Relaxed structures: Co2Pt2NiAl

The outermost plane of Al on both faces of a (010) film of Co2Pt2NiAl was replaced by Fe, Cu or Ru. The film has 24 atoms in its cell. They relaxed, at the in-plane lattice that an earlier step gave it.

A (010) film of Co2Pt2NiAl, about 7 Å thick (on the ordered crystal's own axes), spin-polarized, relaxed in PBEsol:
24
Lattice="8.1727 -0.0002 0 -1.588 4.973 0 0 0 18.5337" pbc="T T F"
Al 4.086 0 6.486
Pt 0.689 1.668 6.528
Pt 5.896 3.305 6.528
Co 6.488 0.85 6.634
Ni 3.292 2.486 6.601
Co 0.097 4.123 6.634
Ni 0 0 8.348
Pt 2.513 0.807 8.327
Co 4.96 1.695 8.285
Co 1.625 3.277 8.285
Pt 4.072 4.165 8.327
Al -0.794 2.486 8.397
Al 4.086 0 10.136
Co 6.505 0.791 10.249
Pt 0.78 1.679 10.207
Ni 3.292 2.486 10.186
Pt 5.805 3.294 10.207
Co 0.079 4.182 10.249
Ni 0 0 11.932
Co 4.977 1.636 11.899
Co 1.608 3.336 11.899
Pt 2.603 0.819 12.006
Al -0.794 2.486 12.048
Pt 3.981 4.154 12.006

A (010) film of Co2Pt2NiAl, about 7 Å thick (on the ordered crystal's own axes), spin-polarized, relaxed in r2SCAN:
24
Lattice="8.1727 -0.0002 0 -1.588 4.973 0 0 0 18.5337" pbc="T T F"
Co 6.612 0.682 6.432
Co -0.027 4.291 6.432
Al 4.086 0 6.455
Pt 0.715 1.843 6.466
Pt 5.869 3.13 6.466
Ni 3.292 2.486 6.553
Ni 0 0 8.296
Pt 2.52 0.789 8.304
Co 4.926 1.707 8.326
Al -0.794 2.486 8.342
Co 1.659 3.265 8.326
Pt 4.065 4.184 8.304
Al 4.086 0 10.191
Co 6.539 0.779 10.208
Pt 0.773 1.697 10.23
Ni 3.292 2.486 10.238
Pt 5.812 3.275 10.23
Co 0.046 4.194 10.208
Ni 0 0 11.981
Pt 2.577 0.643 12.068
Co 4.853 1.804 12.102
Al -0.794 2.486 12.079
Co 1.732 3.169 12.102
Pt 4.008 4.33 12.068

A (010) film of Co2Pt2NiAl, about 7 Å thick (on the ordered crystal's own axes), with Fe for the outermost Al, spin-polarized, relaxed in PBEsol:
24
Lattice="8.1727 -0.0002 0 -1.588 4.973 0 0 0 18.5627" pbc="T T F"
Pt 0.67 1.694 6.535
Pt 5.915 3.279 6.535
Fe 4.086 0 6.575
Co 6.466 0.805 6.645
Ni 3.292 2.486 6.63
Co 0.119 4.168 6.645
Ni 0 0 8.345
Pt 2.5 0.817 8.347
Co 4.941 1.675 8.26
Co 1.643 3.298 8.26
Pt 4.085 4.156 8.347
Al -0.794 2.486 8.421
Al 4.086 0 10.141
Pt 0.793 1.669 10.215
Ni 3.292 2.486 10.217
Pt 5.792 3.303 10.215
Co 6.524 0.812 10.303
Co 0.061 4.161 10.303
Ni 0 0 11.932
Co 4.999 1.681 11.918
Co 1.586 3.292 11.918
Pt 2.623 0.792 12.027
Fe -0.794 2.486 11.988
Pt 3.962 4.18 12.027

A (010) film of Co2Pt2NiAl, about 7 Å thick (on the ordered crystal's own axes), with Fe for the outermost Al, spin-polarized, relaxed in r2SCAN:
24
Lattice="8.1727 -0.0002 0 -1.588 4.973 0 0 0 18.5627" pbc="T T F"
Fe 4.086 0 6.532
Co 6.561 0.62 6.47
Pt 0.607 1.862 6.481
Pt 5.977 3.111 6.481
Co 0.023 4.353 6.47
Ni 3.292 2.486 6.579
Ni 0 0 8.301
Pt 2.478 0.82 8.328
Co 4.896 1.685 8.26
Co 1.689 3.288 8.26
Pt 4.106 4.153 8.328
Al -0.794 2.486 8.443
Al 4.086 0 10.119
Pt 0.814 1.666 10.235
Pt 5.771 3.307 10.235
Co 6.569 0.801 10.302
Ni 3.292 2.486 10.262
Co 0.015 4.172 10.302
Ni 0 0 11.983
Fe -0.794 2.486 12.031
Pt 2.685 0.624 12.082
Co 4.904 1.867 12.093
Co 1.681 3.106 12.093
Pt 3.9 4.348 12.082

A (010) film of Co2Pt2NiAl, about 7 Å thick (on the ordered crystal's own axes), with Cu for the outermost Al, spin-polarized, relaxed in PBEsol:
24
Lattice="8.1727 -0.0002 0 -1.588 4.973 0 0 0 18.5627" pbc="T T F"
Cu 4.086 0 6.548
Co 6.503 0.829 6.649
Pt 0.692 1.691 6.553
Pt 5.893 3.281 6.553
Co 0.082 4.144 6.649
Ni 3.292 2.486 6.655
Co 4.936 1.674 8.276
Co 1.649 3.298 8.276
Ni 0 0 8.357
Pt 2.495 0.79 8.361
Al -0.794 2.486 8.407
Pt 4.09 4.182 8.361
Al 4.086 0 10.155
Pt 0.797 1.696 10.201
Ni 3.292 2.486 10.205
Pt 5.788 3.277 10.201
Co 6.529 0.812 10.287
Co 0.055 4.161 10.287
Ni 0 0 11.908
Co 4.962 1.657 11.914
Co 1.622 3.316 11.914
Pt 2.6 0.795 12.01
Cu -0.794 2.486 12.015
Pt 3.984 4.178 12.01

A (010) film of Co2Pt2NiAl, about 7 Å thick (on the ordered crystal's own axes), with Cu for the outermost Al, spin-polarized, relaxed in r2SCAN:
24
Lattice="8.1727 -0.0002 0 -1.588 4.973 0 0 0 18.5627" pbc="T T F"
Cu 4.086 0 6.5
Co 6.544 0.712 6.498
Pt 0.691 1.779 6.487
Pt 5.894 3.194 6.487
Co 0.041 4.26 6.498
Ni 3.292 2.486 6.615
Ni 0 0 8.308
Pt 2.511 0.798 8.349
Co 4.946 1.667 8.288
Co 1.639 3.306 8.288
Pt 4.073 4.175 8.349
Al -0.794 2.486 8.361
Al 4.086 0 10.202
Pt 0.781 1.688 10.213
Pt 5.804 3.284 10.213
Co 6.519 0.819 10.274
Ni 3.292 2.486 10.255
Co 0.065 4.154 10.274
Ni 0 0 11.947
Pt 2.602 0.707 12.075
Co 4.921 1.774 12.064
Cu -0.794 2.486 12.063
Co 1.664 3.199 12.064
Pt 3.983 4.265 12.075

A (010) film of Co2Pt2NiAl, about 7 Å thick (on the ordered crystal's own axes), with Ru for the outermost Al, spin-polarized, relaxed in PBEsol:
24
Lattice="8.1727 -0.0002 0 -1.588 4.973 0 0 0 18.5627" pbc="T T F"
Ru 4.086 0 6.51
Pt 0.675 1.73 6.523
Pt 5.91 3.243 6.523
Co 6.501 0.769 6.609
Ni 3.292 2.486 6.63
Co 0.083 4.204 6.609
Ni 0 0 8.329
Co 4.944 1.654 8.27
Co 1.641 3.319 8.27
Pt 2.493 0.822 8.366
Al -0.794 2.486 8.408
Pt 4.092 4.151 8.366
Al 4.086 0 10.155
Pt 0.8 1.665 10.197
Ni 3.292 2.486 10.234
Pt 5.785 3.308 10.197
Co 6.522 0.832 10.292
Co 0.063 4.14 10.292
Ni 0 0 11.933
Pt 2.617 0.756 12.04
Co 4.964 1.718 11.954
Co 1.621 3.255 11.954
Pt 3.967 4.216 12.04
Ru -0.794 2.486 12.053

A (010) film of Co2Pt2NiAl, about 7 Å thick (on the ordered crystal's own axes), with Ru for the outermost Al, spin-polarized, relaxed in r2SCAN (doubtful):
24
Lattice="8.1727 -0.0002 0 -1.588 4.973 0 0 0 18.5627" pbc="T T F"
Ru 4.086 0 6.4
Co 6.58 0.581 6.437
Co 0.005 4.391 6.437
Pt 0.582 1.884 6.468
Pt 6.002 3.089 6.468
Ni 3.292 2.486 6.555
Co 4.905 1.656 8.236
Co 1.679 3.317 8.236
Ni 0 0 8.293
Pt 2.473 0.836 8.339
Pt 4.112 4.137 8.339
Al -0.794 2.486 8.447
Al 4.086 0 10.116
Pt 0.82 1.651 10.224
Pt 5.765 3.322 10.224
Co 6.56 0.83 10.326
Ni 3.292 2.486 10.269
Co 0.025 4.142 10.326
Ni 0 0 12.007
Pt 2.71 0.603 12.095
Co 4.885 1.905 12.125
Co 1.7 3.068 12.125
Pt 3.875 4.37 12.095
Ru -0.794 2.486 12.162
